Relaxed structures: TiCu

Films of TiCu with (100) faces were cut to different thicknesses. Each has the bulk's composition, and bare surfaces. The in-plane lattice was held at the bulk's, and all atoms relaxed.

The (100) surface of TiCu (P4/nmm), 4.7 Å film, relaxed in LDA (SIESTA):
6
Lattice="3.029 0 0 0 5.8055 0 0 0 16.1268" pbc="T T F"
Ti 0 2.13 6.616
Cu 0 5.123 6.654
Cu 1.514 0.647 8.063
Ti 1.514 3.687 8.063
Ti 0 2.13 9.511
Cu 0 5.123 9.473

The (100) surface of TiCu (P4/nmm), 6.3 Å film, relaxed in PBE (VASP):
8
Lattice="3.123 0 0 0 5.9252 0 0 0 17.6902" pbc="T T F"
Cu 0 5.177 6.529
Ti 0 2.195 6.601
Cu 1.562 0.638 7.969
Ti 1.562 3.833 8.085
Ti 0 2.092 9.606
Cu 0 5.287 9.722
Ti 1.562 3.731 11.089
Cu 1.562 0.748 11.162

The (100) surface of TiCu (P4/nmm), 6.3 Å film, relaxed in LDA (SIESTA):
8
Lattice="3.029 0 0 0 5.8055 0 0 0 17.6902" pbc="T T F"
Ti 0 2.116 6.648
Cu 0 5.11 6.643
Cu 1.514 0.634 8.045
Ti 1.514 3.739 8.083
Ti 0 2.067 9.607
Cu 0 5.172 9.645
Cu 1.514 0.695 11.048
Ti 1.514 3.69 11.042

The (100) surface of TiCu (P4/nmm), 7.8 Å film, relaxed in LDA (SIESTA):
10
Lattice="3.029 0 0 0 5.8055 0 0 0 19.2536" pbc="T T F"
Ti 0 2.149 6.649
Cu 0 5.102 6.684
Cu 1.514 0.645 8.051
Ti 1.514 3.718 8.121
Ti 0 2.033 9.627
Cu 0 5.188 9.627
Ti 1.514 3.718 11.133
Cu 1.514 0.645 11.203
Ti 0 2.149 12.605
Cu 0 5.102 12.569

The (100) surface of TiCu (P4/nmm), 9.4 Å film, relaxed in LDA (SIESTA):
12
Lattice="3.029 0 0 0 5.8055 0 0 0 20.817" pbc="T T F"
Ti 0 2.129 6.686
Cu 0 5.099 6.705
Cu 1.514 0.642 8.09
Ti 1.514 3.716 8.14
Cu 0 5.18 9.643
Ti 0 2.041 9.665
Cu 1.514 0.625 11.174
Ti 1.514 3.764 11.152
Ti 0 2.089 12.677
Cu 0 5.164 12.727
Cu 1.514 0.707 14.112
Ti 1.514 3.676 14.131
